Relaxed structures: Li4ZrTiSi2O10

Biaxial strain was applied to Li4ZrTiSi2O10 in the (001) plane. Positive strain is tensile. The atoms and the rest of the lattice relaxed, so that the only stress is the imposed one.

Li4ZrTiSi2O10 (P4mm), relaxed in LAK (VASP):
{"group": "P4mm", "cell": {"a": 6.625, "c": 4.371}, "sites": [["Li", "4d", 0.2478, 0.2478, 0.4977], ["O", "1a", 0, 0, 0.7023], ["O", "1b", 0.5, 0.5, 0.3375], ["O", "4e", 0, 0.2945, 0.212], ["O", "4f", 0.1957, 0.5, 0.78], ["Si", "2c", 0, 0.5, 0.0017], ["Ti", "1a", 0, 0, 0.0992], ["Zr", "1b", 0.5, 0.5, 0.8991]]}

Li4ZrTiSi2O10 (P4mm), -2.4% biaxial strain in the (001) plane, relaxed in PBEsol (Quantum ESPRESSO):
{"group": "P4mm", "cell": {"a": 6.432, "c": 4.5}, "sites": [["Li", "4d", 0.2517, 0.2517, 0.4952], ["O", "1a", 0, 0, 0.7124], ["O", "1b", 0.5, 0.5, 0.3384], ["O", "4e", 0, 0.294, 0.2146], ["O", "4f", 0.1972, 0.5, 0.7757], ["Si", "2c", 0, 0.5, 0.0004], ["Ti", "1a", 0, 0, 0.0909], ["Zr", "1b", 0.5, 0.5, 0.9154]]}

Li4ZrTiSi2O10 (P4mm), -2.4% biaxial strain in the (001) plane, relaxed in LAK (VASP):
{"group": "P4mm", "cell": {"a": 6.466, "c": 4.51}, "sites": [["Li", "4d", 0.25, 0.25, 0.4975], ["O", "1a", 0, 0, 0.7067], ["O", "1b", 0.5, 0.5, 0.3373], ["O", "4e", 0, 0.2954, 0.2119], ["O", "4f", 0.1956, 0.5, 0.7783], ["Si", "2c", 0, 0.5, 0], ["Ti", "1a", 0, 0, 0.091], ["Zr", "1b", 0.5, 0.5, 0.9144]]}

Li4ZrTiSi2O10 (P4mm), -1.2% biaxial strain in the (001) plane, relaxed in PBEsol (Quantum ESPRESSO):
{"group": "P4mm", "cell": {"a": 6.511, "c": 4.425}, "sites": [["Li", "4d", 0.2505, 0.2505, 0.4954], ["O", "1a", 0, 0, 0.7103], ["O", "1b", 0.5, 0.5, 0.3386], ["O", "4e", 0, 0.2934, 0.2147], ["O", "4f", 0.1972, 0.5, 0.7763], ["Si", "2c", 0, 0.5, 0.0014], ["Ti", "1a", 0, 0, 0.0951], ["Zr", "1b", 0.5, 0.5, 0.9076]]}

Li4ZrTiSi2O10 (P4mm), -1.2% biaxial strain in the (001) plane, relaxed in LAK (VASP):
{"group": "P4mm", "cell": {"a": 6.546, "c": 4.437}, "sites": [["Li", "4d", 0.2488, 0.2488, 0.4977], ["O", "1a", 0, 0, 0.7044], ["O", "1b", 0.5, 0.5, 0.3373], ["O", "4e", 0, 0.2949, 0.212], ["O", "4f", 0.1956, 0.5, 0.779], ["Si", "2c", 0, 0.5, 0.0009], ["Ti", "1a", 0, 0, 0.0951], ["Zr", "1b", 0.5, 0.5, 0.9066]]}

Li4ZrTiSi2O10 (P4mm), +1.2% biaxial strain in the (001) plane, relaxed in PBEsol (Quantum ESPRESSO):
{"group": "P4mm", "cell": {"a": 6.669, "c": 4.282}, "sites": [["Li", "4d", 0.248, 0.248, 0.496], ["O", "1a", 0, 0, 0.7051], ["O", "1b", 0.5, 0.5, 0.339], ["O", "4e", 0, 0.2924, 0.2144], ["O", "4f", 0.1974, 0.5, 0.7784], ["Si", "2c", 0, 0.5, 0.0032], ["Ti", "1a", 0, 0, 0.1035], ["Zr", "1b", 0.5, 0.5, 0.8909]]}

Li4ZrTiSi2O10 (P4mm), +1.2% biaxial strain in the (001) plane, relaxed in LAK (VASP):
{"group": "P4mm", "cell": {"a": 6.705, "c": 4.303}, "sites": [["Li", "4d", 0.2465, 0.2465, 0.4982], ["O", "1a", 0, 0, 0.6998], ["O", "1b", 0.5, 0.5, 0.3371], ["O", "4e", 0, 0.294, 0.2118], ["O", "4f", 0.1958, 0.5, 0.7811], ["Si", "2c", 0, 0.5, 0.0025], ["Ti", "1a", 0, 0, 0.1033], ["Zr", "1b", 0.5, 0.5, 0.8906]]}

Li4ZrTiSi2O10 (P4mm), +2.4% biaxial strain in the (001) plane, relaxed in PBEsol (Quantum ESPRESSO):
{"group": "P4mm", "cell": {"a": 6.748, "c": 4.216}, "sites": [["Li", "4d", 0.2468, 0.2468, 0.4964], ["O", "1a", 0, 0, 0.7023], ["O", "1b", 0.5, 0.5, 0.3389], ["O", "4e", 0, 0.2918, 0.2139], ["O", "4f", 0.1976, 0.5, 0.78], ["Si", "2c", 0, 0.5, 0.004], ["Ti", "1a", 0, 0, 0.1075], ["Zr", "1b", 0.5, 0.5, 0.8823]]}

Li4ZrTiSi2O10 (P4mm), +2.4% biaxial strain in the (001) plane, relaxed in LAK (VASP):
{"group": "P4mm", "cell": {"a": 6.784, "c": 4.241}, "sites": [["Li", "4d", 0.2454, 0.2454, 0.4989], ["O", "1a", 0, 0, 0.6969], ["O", "1b", 0.5, 0.5, 0.3368], ["O", "4e", 0, 0.2935, 0.2112], ["O", "4f", 0.1959, 0.5, 0.7826], ["Si", "2c", 0, 0.5, 0.0032], ["Ti", "1a", 0, 0, 0.1067], ["Zr", "1b", 0.5, 0.5, 0.8824]]}

Li4ZrTiSi2O10 (P4mm), +2.4% biaxial strain in the (001) plane, other dimensions held, relaxed in PBEsol (Quantum ESPRESSO):
{"group": "P4mm", "cell": {"a": 6.748, "c": 4.352}, "sites": [["Li", "4d", 0.249, 0.249, 0.4935], ["O", "1a", 0, 0, 0.7105], ["O", "1b", 0.5, 0.5, 0.3353], ["O", "4e", 0, 0.2925, 0.21], ["O", "4f", 0.1981, 0.5, 0.7847], ["Si", "2c", 0, 0.5, 0.0032], ["Ti", "1a", 0, 0, 0.1013], ["Zr", "1b", 0.5, 0.5, 0.8936]]}

Li4ZrTiSi2O10 (P4mm), +2.4% biaxial strain in the (001) plane, other dimensions held, relaxed in LAK (VASP):
{"group": "P4mm", "cell": {"a": 6.784, "c": 4.37}, "sites": [["Li", "4d", 0.2471, 0.2471, 0.4964], ["O", "1a", 0, 0, 0.7039], ["O", "1b", 0.5, 0.5, 0.334], ["O", "4e", 0, 0.294, 0.2074], ["O", "4f", 0.1963, 0.5, 0.787], ["Si", "2c", 0, 0.5, 0.0025], ["Ti", "1a", 0, 0, 0.1002], ["Zr", "1b", 0.5, 0.5, 0.8935]]}
